Relaxed structures: InGaAlAs3

In InGaAlAs3, one Al atom in 4 (site 1 of 2) was replaced by Zn or Pb. All runs used one cell of 24 atoms, in which the atoms and the lattice relaxed.

Zn substituting for Al (site 1 of 2) in InGaAlAs3 (Pm), 1 in 4, relaxed in r2SCAN (VASP):
24
Lattice="-7.1155 4.0909 -0.0182 7.1155 4.0909 0.0182 -0.0195 4.0909 -10.0985" pbc="T T T"
As -3.531 6.136 -10.046
As 3.572 6.136 -10.042
In -0.048 4.078 -7.692
In -0.048 8.195 -7.692
Al -3.565 6.136 -7.595
Al 3.559 6.136 -7.569
As 1.261 6.136 -6.762
As -5.846 6.136 -6.75
As -2.492 8.178 -6.705
As 4.623 8.186 -6.686
Ga -2.384 4.076 -4.24
In 1.182 6.136 -4.153
Ga -2.384 8.197 -4.24
In -5.955 6.136 -4.149
As -1.32 6.136 -3.365
As 5.784 6.136 -3.328
As -4.622 4.092 -3.216
As 2.494 4.09 -3.198
Zn -1.221 2.045 -0.907
Al -1.188 6.136 -0.89
Ga -4.705 4.063 -0.757
Ga 2.411 4.119 -0.739
As -0.011 4.079 -0.201
As -0.011 8.194 -0.201

Zn substituting for Al (site 1 of 2) in InGaAlAs3 (Pm), 1 in 4, relaxed in PBEsol (GPAW):
24
Lattice="-7.1013 4.0916 -0.0172 7.1013 4.0916 0.0172 -0.0181 4.0916 -10.0942" pbc="T T T"
As -3.536 10.229 -10.059
As -3.508 6.137 -10.049
In -0.044 4.078 -7.69
In -0.044 8.196 -7.69
Al -3.555 6.137 -7.597
Al 3.551 6.137 -7.57
As 1.248 6.137 -6.755
As -5.843 6.137 -6.746
As -2.48 8.179 -6.708
As 4.621 8.187 -6.691
Ga -2.374 4.074 -4.24
In -5.945 6.137 -4.152
In 1.179 6.137 -4.152
Ga -2.374 8.201 -4.24
As -1.311 6.137 -3.357
As 5.783 6.137 -3.308
As -4.624 4.093 -3.223
As 2.478 4.09 -3.206
Zn -1.214 2.046 -0.897
Al -1.181 6.137 -0.879
Ga -4.696 4.063 -0.754
Ga 2.405 4.121 -0.737
As -0.02 4.067 -0.194
As -0.02 8.207 -0.194

Pb substituting for Al (site 1 of 2) in InGaAlAs3 (Pm), 1 in 4, relaxed in r2SCAN (VASP):
24
Lattice="-7.2124 4.1714 -0.0157 7.2124 4.1714 0.0157 -0.0158 4.1714 -10.1647" pbc="T T T"
As -3.675 6.257 -10.063
As 3.58 6.257 -10.121
In -0.036 4.124 -7.625
Al -3.622 6.257 -7.613
Al 3.586 6.257 -7.624
In -0.036 8.39 -7.625
As 1.265 6.257 -6.831
As -2.546 8.341 -6.784
As 4.666 8.345 -6.768
As -5.893 6.257 -6.746
Ga -2.477 4.187 -4.295
Ga -2.477 8.327 -4.295
In 1.181 6.257 -4.187
In -5.981 6.257 -4.144
As 5.865 6.257 -3.61
As -1.356 6.257 -3.435
As -4.711 4.148 -3.256
As 2.501 4.195 -3.24
Al -1.3 6.257 -0.957
Pb -1.079 2.086 -0.877
Ga -4.737 4.128 -0.795
Ga 2.475 4.215 -0.78
As 0.104 4.455 -0.085
As 0.104 8.059 -0.085

Pb substituting for Al (site 1 of 2) in InGaAlAs3 (Pm), 1 in 4, relaxed in PBEsol (GPAW):
24
Lattice="-7.2197 4.1662 -0.0078 7.2197 4.1662 0.0078 -0.0048 4.1662 -10.1547" pbc="T T T"
As -3.583 10.415 -10.117
As 3.44 10.415 -10.02
In -0.026 4.141 -7.624
Al -3.628 6.249 -7.576
Al 3.612 6.249 -7.611
In -0.026 8.357 -7.624
As 1.287 6.249 -6.813
As -2.525 8.328 -6.776
As 4.695 8.337 -6.769
As -5.921 6.249 -6.743
Ga -2.444 4.193 -4.281
Ga -2.444 8.306 -4.281
In 1.209 6.249 -4.181
In -5.963 6.249 -4.139
As 5.911 6.249 -3.599
As -1.31 6.249 -3.421
As -4.699 4.146 -3.268
As 2.52 4.186 -3.261
Pb -1.231 2.083 -0.882
Al -1.257 6.249 -0.94
Ga -4.749 4.175 -0.803
Ga 2.471 4.157 -0.796
As 0.086 4.349 -0.096
As 0.086 8.15 -0.096
